Monoclinic CoRuAs2 from first principles

CoRuAs2 was derived from CoRuP2 (P21/m) by replacing P by As.

VASP relaxed the cell in r2SCAN, with PBE PAW potentials (Co, As, Ru_pv), a 450 eV cutoff, Gaussian smearing of 0.1 eV. A copy was also relaxed with PBEsol (VASP) and the machine-learned potential PET-OMat-S.

Computing times, on virtual CPUs of a shared AMD EPYC server
Method | k-points | One run
r2SCAN (VASP) | 8×12×7 | not given
r2SCAN (GPAW) | 8×12×7 | 8.7 min on 8 CPUs
PBEsol (VASP) | 8×12×7 | not given
PET-OMat-S | n/a | under 1 s on 1 CPU
PBEsol+DMFT (w2dynamics) | 10×6×6 | not given
One run is the wall time to compute the 8-atom cell from scratch, at fixed geometry with those k-points, plus any analysis of its bands, orbitals and charges, which differs between methods. DMFT's k-points and times are for primitive cells, which can have fewer atoms, and one run covers its bands and all the iterations of its loop.

The properties listed below are for a state with no moment on Co. The density of states is a broadened average over interpolated bands, and can be 20% or more from the value at the Fermi level itself.

The crystal is monoclinic (P21/m). Its primitive cell in fractional coordinates:
a, b, c = 5.374, 3.518, 6.056 Å; α, β, γ = 90°, 89.96°, 90°
As 0.291 0.75 0.9212
As 0.709 0.25 0.0788
As 0.809 0.75 0.5898
As 0.191 0.25 0.4102
Co 0.0017 0.75 0.2081
Co 0.9983 0.25 0.7919
Ru 0.5055 0.75 0.2971
Ru 0.4945 0.25 0.7029

Property | r2SCAN | PBEsol | PET-OMat-S
Formation energy (eV/atom) | −0.279 | −0.333 | −0.260
Volume per atom (Å³) | 14.31 | 14.06 | 14.64
Bulk modulus (GPa) | n/a | n/a | 159
Density of states at E_F (states/eV per atom) | 0.33 | 0.40 | n/a

It has no band gap in r2SCAN, and the states at the Fermi level are mainly Co d and Ru d. Dynamical mean-field theory (PBEsol+DMFT in w2dynamics; U = 7.3 eV and J = 0.88 eV on Co d; U = 4.7 eV and J = 0.62 eV on Ru d; a static U of 2 eV on As p) describes the paramagnet at 600 K. Such results depend on U and J, and some true Mott insulators stay metals. The paramagnet is a Fermi liquid. It has a mass enhancement of 1.2 and no large unscreened d moment.

At 0 K, PET-OMat-S finds it unstable, with imaginary vibration in a supercell of 64 atoms (down to 46i cm⁻¹).